Crystal record: NdBiO2Te (P21/m)

This crystal was built from LaBiO2Se (P21/m) by replacing Se by Te, then replacing La by Nd.

How was it computed?
We optimised the atoms and lattice with plane-wave PBEsol in VASP, keeping the symmetry. We then ran the hybrid HSE06 (VASP) on the result.

Computing times, on virtual CPUs of a shared Intel Xeon server
Method | k-points | One run
PBEsol (VASP) | 5×8×5 | 5.6 min on 16 CPUs
r2SCAN+SOC (VASP) | 5×8×5 | 2.1 h on 16 CPUs
HSE06 (VASP) | 3×5×3 | 35 min on 16 CPUs
One run is the wall time to compute the 10-atom cell from scratch, at fixed geometry with those k-points, plus any analysis of its bands, orbitals and charges, which differs between methods.

Spin-orbit coupling is left out of the properties listed below, though the crystal holds Bi and Te. PBEsol: Without U the 4f levels lie too near the Fermi level. HSE06: An open 4f shell can settle in one of several states. The spins were started parallel, and another order may lie lower.

Where are the atoms?
The crystal is monoclinic (P21/m). Its primitive cell in JSON:
{"lattice_angstrom": [[7.0286, 0.0, 0.0428], [0.0, 4.0864, 0.0], [-2.3211, 0.0, 7.5219]], "species": ["O", "O", "O", "O", "Te", "Te", "Nd", "Nd", "Bi", "Bi"], "fractional": [[0.9982, 0.75, 0.6241], [0.0018, 0.25, 0.3759], [0.982, 0.75, 0.1187], [0.018, 0.25, 0.8813], [0.5563, 0.75, 0.7559], [0.4437, 0.25, 0.2441], [0.1649, 0.75, 0.4135], [0.8351, 0.25, 0.5865], [0.1884, 0.75, 0.9397], [0.8116, 0.25, 0.0603]]}

What does the calculation predict?
Method | Band gap (eV) | Formation energy (eV/atom) | Spin moment per atom (μB) | Volume per atom (Å³)
PBEsol | 0.32 | −1.906 | 0.60 | 21.64
HSE06 | 2.05 | n/a | 0.60 | n/a

In PBEsol the valence edge is mainly Nd f; the conduction edge is mainly Nd f.

What is known of its stability?
At 0 K, the machine-learned potential MACE-MPA-0 finds no imaginary vibration in a supercell of 20 atoms.